Relaxed structures: BeSe

One point defect at a time was put into BeSe: Se interstitial; Li interstitial. The perfect cell has 54 atoms. Its lattice was held, and the atoms relaxed.

A neutral Se interstitial in BeSe (F-43m), 54-atom cell, relaxed in PBEsol (Quantum ESPRESSO):
55
Lattice="0 7.6937 7.6937 7.6937 0 7.6937 7.6937 7.6937 0" pbc="T T T"
Be 5.09 2.562 2.531
Se 3.006 3.023 3.593
Se 4.633 4.641 3.593
Se 6.525 6.537 3.848
Se 8.806 8.819 3.847
Be 7.655 2.56 5.106
Be 10.225 5.117 5.107
Be 12.783 7.688 5.106
Be 7.666 7.678 5.242
Be 5.341 5.352 5.393
Be 9.991 10.004 5.392
Se 8.959 6.384 6.424
Se 6.372 8.971 6.424
Se 6.412 3.819 6.456
Se 3.807 6.424 6.455
Se 11.523 8.931 6.455
Se 8.918 11.536 6.456
Be 7.661 5.117 7.69
Be 5.105 7.674 7.69
Be 10.226 7.681 7.69
Be 7.669 10.238 7.69
Be 12.781 10.255 7.707
Be 10.243 12.793 7.707
Se 8.916 3.841 8.889
Se 11.5 6.424 8.891
Se 3.83 8.931 8.891
Se 14.077 8.959 8.939
Se 6.414 11.514 8.889
Se 8.947 14.09 8.939
Se 6.387 6.4 8.977
Se 8.943 8.955 8.977
Se 11.512 11.524 8.991
Be 10.24 5.099 10.225
Be 12.797 7.687 10.222
Be 15.348 10.239 10.221
Be 7.676 12.81 10.221
Be 10.227 15.362 10.222
Be 7.665 7.677 10.265
Be 10.222 10.234 10.257
Be 12.802 12.814 10.257
Se 8.972 6.37 11.528
Se 11.52 8.948 11.522
Se 6.358 8.985 11.528
Se 8.936 11.532 11.522
Se 14.088 11.516 11.522
Se 11.504 14.1 11.522
Be 10.242 7.667 12.8
Be 12.799 10.238 12.801
Be 15.369 12.795 12.8
Se 8.943 8.955 14.058
Se 11.512 11.524 14.065
Se 14.081 14.094 14.058
Be 7.665 7.677 15.343
Be 10.223 10.235 15.335
Be 12.801 12.813 15.335

A neutral Li interstitial in BeSe (F-43m), 54-atom cell, relaxed in PBEsol (Quantum ESPRESSO):
{"group": "F-43m", "cell": {"a": 15.387}, "sites": [["Be", "4b", 0, 0, 0.5], ["Be", "16e", 0.1621, 0.1621, 0.8379], ["Be", "16e", 0.1669, 0.1669, 0.1669], ["Be", "24f", 0, 0, 0.168], ["Be", "48h", 0.0004, 0.1657, 0.3343], ["Li", "4d", 0.25, 0.25, 0.75], ["Se", "4c", 0.25, 0.25, 0.25], ["Se", "16e", 0.0816, 0.0816, 0.9184], ["Se", "16e", 0.0832, 0.0832, 0.5832], ["Se", "24g", 0.0827, 0.25, 0.75], ["Se", "48h", 0.0835, 0.0835, 0.25]]}
